Crystal record: ZrSn3SSe7 (P3m1)

ZrSn3SSe7 was derived from HfSn3SSe7 (P3m1; itself made from SnSe2 by substitution) by replacing Hf by Zr.

r2SCAN+D3(BJ): meta-GGA DFT (our DFT code), gave the structure
HSE06+D3(BJ): hybrid DFT (our DFT code), relaxed for itself
rVV10: plane-wave DFT (our DFT code), relaxed for itself

Computing times, on virtual CPUs of a shared AMD EPYC server
Method | k-points | One run
r2SCAN+D3(BJ) (our DFT code) | 8×8×1 | 77 s on 1 CPU
rVV10 (our DFT code) | 8×8×1 | 49 s on 1 CPU
SCAN (VASP) | 8×8×1 | not given
HISS (our DFT code) | 5×5×1 | 85 s on 2 CPUs
HSE06+D3(BJ) (our DFT code) | 4×4×1 | 2.3 min on 1 CPU
One run is the wall time to compute the 12-atom cell from scratch, at fixed geometry with those k-points, plus any analysis of its bands, orbitals and charges, which differs between methods. Semilocal runs correct the energies, forces and stresses of HSE06+D3(BJ) (our DFT code) for a coarse k-mesh, and a single run's time leaves them out.

The formation energy's elemental references include the S8 molecule. HSE06+D3(BJ) (our DFT code): In tests on layered crystals, this functional made a layer's own lattice about 1% too small, and put the layers about 3% too close. The HSE06+D3(BJ) k-mesh is coarse, which can put its gap about 0.05 eV off.

The crystal is trigonal (P3m1). Its primitive cell in extended XYZ format, in Å:
12
Lattice="1.8975 3.2865 0 -3.7949 0 0 0 0 24.687" pbc="T T T"
S 0 2.191 10.81
Se 0 2.191 4.641
Se -1.897 1.096 1.58
Se -1.897 1.096 7.806
Se 0 2.191 16.921
Se -1.897 1.096 13.811
Se 0 2.191 23.141
Se -1.897 1.096 20.087
Sn 0 0 6.225
Sn 0 0 12.235
Sn 0 0 18.505
Zr 0 0 0.018

Band gap (eV): r2SCAN+D3(BJ) gives 0.70, HSE06+D3(BJ) gives 0.94, rVV10 gives 0.29
Formation energy (eV/atom): r2SCAN+D3(BJ) gives −0.742, HSE06+D3(BJ) gives −0.737, rVV10 gives −0.573
Volume per atom (Å³): r2SCAN+D3(BJ) gives 25.66, HSE06+D3(BJ) gives 24.04, rVV10 gives 26.37
Bulk modulus (GPa): rVV10 gives 35

In r2SCAN+D3(BJ) the gap is indirect; the valence edge is mainly Se p; the conduction edge is mainly Zr d and Se p. The hybrid HISS in our DFT code disagrees on the band gap, giving 1.34 eV. VdW-DF2 in the program VASP disagrees on the volume per atom, giving 29.05 Å³.

At 0 K, r2SCAN+D3(BJ) finds no imaginary vibration at the zone centre.